Relaxed structures: Sr2ZrTiO6

In Sr2ZrTiO6, every Sr atom was replaced by Mg, Ca or Ba. Each began in the structure of Sr2ZrTiO6, and the atoms and the lattice relaxed within its symmetry.

Mg2ZrTiO6 (P4/mmm), unstable to distortion according to a learned potential, relaxed in PBE (VASP):
{"group": "P4/mmm", "cell": {"a": 5.604, "c": 4.004}, "sites": [["Mg", "2f", 0, 0.5, 0], ["O", "1a", 0, 0, 0], ["O", "1c", 0.5, 0.5, 0], ["O", "4k", 0.258, 0.258, 0.5], ["Ti", "1d", 0.5, 0.5, 0.5], ["Zr", "1b", 0, 0, 0.5]]}

Ca2ZrTiO6 (P4/mmm), held on the lattice of Sr2ZrTiO6, relaxed in PBE (VASP):
{"group": "P4/mmm", "cell": {"a": 5.725, "c": 4.085}, "sites": [["Ca", "2f", 0, 0.5, 0], ["O", "1a", 0, 0, 0], ["O", "1c", 0.5, 0.5, 0], ["O", "4k", 0.2578, 0.2578, 0.5], ["Ti", "1d", 0.5, 0.5, 0.5], ["Zr", "1b", 0, 0, 0.5]]}
